Relaxed structures: Sr4GeS5

One point defect at a time was put into Sr4GeS5: S vacancy (5-fold site); S-on-Ge antisite. The perfect cell has 40 atoms. Its lattice was held, and the atoms relaxed.

A neutral S vacancy (5-fold site) in Sr4GeS5 (I4), 40-atom cell, relaxed in HSE06:
{"group": "I4", "cell": {"a": 13.294, "c": 11.996}, "sites": [["Ge", "2a", 0, 0, 0.2424], ["Ge", "2a", 0, 0, 0.7252], ["Ge", "4b", 0, 0.5, 0.4818], ["S", "2a", 0, 0, 0.0491], ["S", "4b", 0, 0.5, 0.2865], ["S", "8c", 0.098, 0.8045, 0.2502], ["S", "8c", 0.0983, 0.3046, 0.9982], ["S", "8c", 0.0986, 0.3029, 0.4986], ["S", "8c", 0.0993, 0.8017, 0.7467], ["Sr", "8c", 0.0984, 0.8015, 0.9976], ["Sr", "8c", 0.0993, 0.299, 0.2496], ["Sr", "8c", 0.0996, 0.2988, 0.7489], ["Sr", "8c", 0.1, 0.7977, 0.5008]]}

A neutral S vacancy (5-fold site) in Sr4GeS5 (I4), 40-atom cell, relaxed in PBEsol:
{"group": "I4", "cell": {"a": 13.133, "c": 11.858}, "sites": [["Ge", "2a", 0, 0, 0.2458], ["Ge", "2a", 0, 0, 0.7285], ["Ge", "4b", 0, 0.5, 0.4835], ["S", "2a", 0, 0, 0.0477], ["S", "4b", 0, 0.5, 0.2829], ["S", "8c", 0.0976, 0.8052, 0.2501], ["S", "8c", 0.0983, 0.3041, 0.4986], ["S", "8c", 0.0986, 0.8031, 0.7469], ["S", "8c", 0.0986, 0.3058, 0.9984], ["Sr", "8c", 0.0982, 0.8023, 0.9975], ["Sr", "8c", 0.0996, 0.3, 0.2494], ["Sr", "8c", 0.0997, 0.7993, 0.5004], ["Sr", "8c", 0.0998, 0.2998, 0.7488]]}

A neutral S vacancy (5-fold site) in Sr4GeS5 (I4), 40-atom cell, relaxed in r2SCAN:
{"group": "I4", "cell": {"a": 13.319, "c": 12.012}, "sites": [["Ge", "2a", 0, 0, 0.2432], ["Ge", "2a", 0, 0, 0.7258], ["Ge", "4b", 0, 0.5, 0.4813], ["S", "2a", 0, 0, 0.05], ["S", "4b", 0, 0.5, 0.2864], ["S", "8c", 0.0982, 0.8039, 0.2502], ["S", "8c", 0.0987, 0.3041, 0.9983], ["S", "8c", 0.0989, 0.3025, 0.4986], ["S", "8c", 0.0993, 0.8014, 0.7467], ["Sr", "8c", 0.0982, 0.8017, 0.9975], ["Sr", "8c", 0.0993, 0.2992, 0.2495], ["Sr", "8c", 0.0996, 0.2989, 0.7488], ["Sr", "8c", 0.0998, 0.7979, 0.5006]]}

A neutral S-on-Ge antisite in Sr4GeS5 (I4), 40-atom cell, relaxed in HSE06:
40
Lattice="-9.4002 0 -5.9982 9.4002 0 -5.9982 0 -9.4002 -5.9982" pbc="T T T"
S -1.156 -6.31 -15.026
S 2.759 -8.656 -14.849
S 0.693 -8.69 -14.416
S 0.232 -9.354 -12.484
Sr -0.948 -6.55 -12.086
Sr -6.608 -8.501 -12.014
S -3.787 -7.474 -11.958
S 5.632 -7.51 -12.001
S 1.978 -5.634 -11.993
S -2.042 -3.811 -11.961
Sr 0.892 -2.825 -11.979
Sr 2.945 -8.453 -11.847
Ge -4.549 -4.727 -11.779
Ge 4.494 -4.642 -11.824
S 4.646 -4.763 -9.488
S -4.7 -4.773 -9.435
Sr 7.462 -3.602 -9.063
Sr -3.668 -7.496 -8.966
Sr 5.672 -7.533 -9
S -0.872 -6.735 -9.015
Sr -7.644 -5.678 -8.998
Sr 1.877 -5.686 -8.954
Sr -1.886 -3.664 -8.97
S 0.941 -2.985 -9.016
Sr 3.705 -2.072 -8.955
Sr -5.706 -1.985 -9.003
S -2.991 -0.955 -8.997
S 2.656 -8.543 -8.927
Ge 0.095 -9.189 -8.817
S -0.012 -9.371 -6.477
Sr -1.005 -6.534 -5.956
S 1.861 -5.753 -5.95
S -1.887 -3.696 -6.03
Sr 0.984 -2.928 -6.019
S -5.668 -2.009 -5.958
S 3.763 -1.94 -5.975
Sr -2.869 -0.963 -6.046
Sr 6.547 -0.94 -5.984
S 0.918 -2.871 -2.983
S -2.988 -0.886 -3.027

A neutral S-on-Ge antisite in Sr4GeS5 (I4), 40-atom cell, relaxed in PBEsol:
40
Lattice="-9.2862 0 -5.9292 9.2862 0 -5.9292 0 -9.2862 -5.9292" pbc="T T T"
S -1.073 -6.357 -14.877
S 2.729 -8.511 -14.759
S 0.61 -8.38 -14.088
S 0.119 -9.271 -12.192
Sr -6.533 -8.414 -11.886
S 5.553 -7.37 -11.864
Sr -0.92 -6.459 -11.9
S -1.986 -3.755 -11.852
Sr 2.854 -8.332 -11.776
S -3.758 -7.368 -11.839
S 1.947 -5.549 -11.847
Sr 0.893 -2.786 -11.826
Ge -4.617 -4.693 -11.67
Ge 4.609 -4.63 -11.69
S -4.666 -4.703 -9.288
S 4.637 -4.712 -9.309
S 2.639 -8.445 -8.864
Sr 5.569 -7.476 -8.899
Sr -3.658 -7.413 -8.885
S -0.889 -6.623 -8.917
Sr -7.485 -5.563 -8.861
Sr 1.862 -5.616 -8.883
Sr -1.869 -3.659 -8.898
Sr 7.369 -3.618 -8.92
S 0.928 -2.916 -8.896
Sr 3.676 -2.018 -8.879
Sr -5.628 -1.938 -8.906
S -2.924 -0.959 -8.903
Ge 0.05 -9.197 -8.758
S -0.019 -9.285 -6.393
Sr 0.94 -2.872 -5.964
Sr -2.826 -0.948 -5.981
Sr -0.95 -6.502 -5.939
S 1.909 -5.635 -5.885
S -1.941 -3.727 -5.943
S -5.572 -1.967 -5.908
S 3.702 -1.925 -5.929
Sr 6.474 -0.936 -5.913
S 0.872 -2.77 -2.965
S -2.858 -0.885 -2.99

A neutral S-on-Ge antisite in Sr4GeS5 (I4), 40-atom cell, relaxed in r2SCAN:
40
Lattice="-9.4176 0 -6.0058 9.4176 0 -6.0058 0 -9.4176 -6.0058" pbc="T T T"
S -1.145 -6.365 -15.053
S 2.765 -8.659 -14.905
S 0.677 -8.59 -14.337
S 0.191 -9.391 -12.434
Sr -0.922 -6.568 -12.094
Sr -6.637 -8.524 -12.023
S -3.796 -7.465 -11.975
S 5.647 -7.548 -12.017
S 1.982 -5.617 -12
S -2.03 -3.84 -11.986
Sr 0.887 -2.82 -11.994
Sr 2.93 -8.449 -11.89
Ge -4.522 -4.837 -11.803
Ge 4.483 -4.617 -11.835
S -4.7 -4.799 -9.457
S 4.661 -4.767 -9.497
Sr 7.479 -3.628 -9.075
Sr 5.667 -7.562 -9.03
Sr -3.687 -7.529 -8.965
S -0.877 -6.741 -9.032
Sr -7.631 -5.677 -9.009
Sr 1.885 -5.684 -8.961
Sr -1.889 -3.685 -8.982
S 0.938 -2.971 -9.028
Sr 3.709 -2.065 -8.957
Sr -5.715 -1.988 -9.036
S -2.99 -0.965 -9.007
S 2.667 -8.552 -8.944
Ge 0.104 -9.196 -8.831
S -0.02 -9.393 -6.487
Sr -2.858 -0.972 -6.055
Sr -1.009 -6.559 -5.978
S 1.859 -5.77 -5.962
S -1.879 -3.711 -6.036
Sr 0.992 -2.93 -6.027
S -5.675 -2.013 -5.973
S 3.741 -1.88 -5.995
Sr 6.548 -0.958 -5.996
S 0.921 -2.886 -2.988
S -2.987 -0.906 -3.04
